Relaxed structures: Eu3B2O6

One point defect at a time was put into Eu3B2O6: B vacancy; O vacancy; Eu vacancy. The perfect cell has 44 atoms. Its lattice was held, and the atoms relaxed.

Eu3B2O6 (R-3c), spin-polarized, relaxed in PBEsol:
{"group": "R-3c", "cell": {"a": 8.941, "c": 12.254}, "sites": [["B", "12c", 0, 0, 0.1142], ["Eu", "18e", 0, 0.3518, 0.25], ["O", "36f", 0.0074, 0.159, 0.3878]]}

A neutral B vacancy in Eu3B2O6 (R-3c), 44-atom cell, spin-polarized, relaxed in PBEsol:
{"group": "R3", "cell": {"a": 8.941, "c": 24.507}, "sites": [["B", "3a", 0, 0, 0.1922], ["B", "3a", 0, 0, 0.3075], ["B", "3a", 0, 0, 0.4421], ["B", "3a", 0, 0, 0.5522], ["B", "3a", 0, 0, 0.6617], ["B", "3a", 0, 0, 0.8153], ["B", "3a", 0, 0, 0.9501], ["Eu", "9b", 0.002, 0.6345, 0.1332], ["Eu", "9b", 0.0089, 0.3574, 0.8862], ["Eu", "9b", 0.0108, 0.2822, 0.0456], ["Eu", "9b", 0.0152, 0.6732, 0.3009], ["O", "9b", 0.0119, 0.8509, 0.552], ["O", "9b", 0.0144, 0.1623, 0.8146], ["O", "9b", 0.0982, 0.6765, 0.7201], ["O", "9b", 0.155, 0.001, 0.9506], ["O", "9b", 0.1578, 0.152, 0.1936], ["O", "9b", 0.1579, 0.0061, 0.3068], ["O", "9b", 0.1583, 0.0086, 0.66], ["O", "9b", 0.1606, 0.0113, 0.4437]]}

A neutral O vacancy in Eu3B2O6 (R-3c), 44-atom cell, spin-polarized, relaxed in PBEsol:
43
Lattice="-8.9408 0 0 4.4704 -7.743 0 4.4704 -2.581 8.1691" pbc="T T T"
B -4.482 -2.571 0.647
O -5.22 -3.75 0.674
O -3.09 -2.63 0.67
O -5.129 -1.338 0.733
Eu 1.559 -7.878 1.016
Eu -3.147 -5.17 0.998
Eu 1.567 -2.442 1.01
O -0.657 -1.229 1.34
O -3.096 -7.686 1.377
B 4.458 -7.74 1.382
O 3.715 -6.566 1.359
O 0.733 -6.33 2.73
O -1.404 -5.218 2.712
B -0.013 -5.155 2.718
O 0.632 -3.921 2.712
Eu -1.328 -7.76 3.046
Eu -1.595 -2.714 3.023
Eu 2.898 -5.02 3.064
O -3.828 -3.817 3.425
O -5.864 -2.534 3.448
O -3.734 -1.411 3.438
B -4.475 -2.588 3.462
O 3.738 -8.931 4.736
B 4.49 -7.755 4.724
O 3.849 -6.521 4.74
O 5.878 -7.814 4.761
Eu 1.568 -7.58 5.104
Eu -2.833 -5.302 5.098
Eu 1.298 -2.638 5.111
O -0.635 -6.334 5.502
O 1.383 -5.084 5.455
B -0.017 -5.08 5.589
O 0.668 -9.101 6.788
O -3.71 -3.764 6.777
B -4.452 -2.585 6.751
O 3.101 -2.64 6.761
Eu -1.569 -7.884 7.132
Eu 3.144 -5.155 7.141
Eu -1.538 -2.485 7.109
O 5.118 -8.984 7.491
B 4.469 -7.753 7.517
O 3.081 -7.702 7.485
O 5.212 -6.579 7.504

A neutral Eu vacancy in Eu3B2O6 (R-3c), 44-atom cell, spin-polarized, relaxed in PBEsol:
{"group": "C2", "cell": {"a": 15.486, "b": 8.941, "c": 9.663, "beta": 122.29}, "sites": [["B", "4c", 0.07, 0.8781, 0.6862], ["B", "4c", 0.0733, 0.3674, 0.2261], ["B", "4c", 0.1798, 0.8803, 0.0347], ["B", "4c", 0.1906, 0.3733, 0.5739], ["Eu", "2b", 0, 0.2354, 0.5], ["Eu", "4c", 0.061, 0.0281, 0.2286], ["Eu", "4c", 0.0745, 0.5669, 0.7701], ["Eu", "4c", 0.1767, 0.2044, 0.0034], ["Eu", "4c", 0.1828, 0.6923, 0.5086], ["Eu", "4c", 0.2416, 0.5284, 0.2357], ["O", "4c", 0.0115, 0.2995, 0.7851], ["O", "4c", 0.0164, 0.8072, 0.3383], ["O", "4c", 0.0766, 0.033, 0.6978], ["O", "4c", 0.0875, 0.5198, 0.2498], ["O", "4c", 0.1049, 0.9686, 0.0296], ["O", "4c", 0.1179, 0.459, 0.5799], ["O", "4c", 0.144, 0.28, 0.215], ["O", "4c", 0.1536, 0.794, 0.7138], ["O", "4c", 0.1795, 0.7259, 0.0361], ["O", "4c", 0.1802, 0.2184, 0.5587], ["O", "4c", 0.2287, 0.9403, 0.4271], ["O", "4c", 0.24, 0.4539, 0.9672]]}
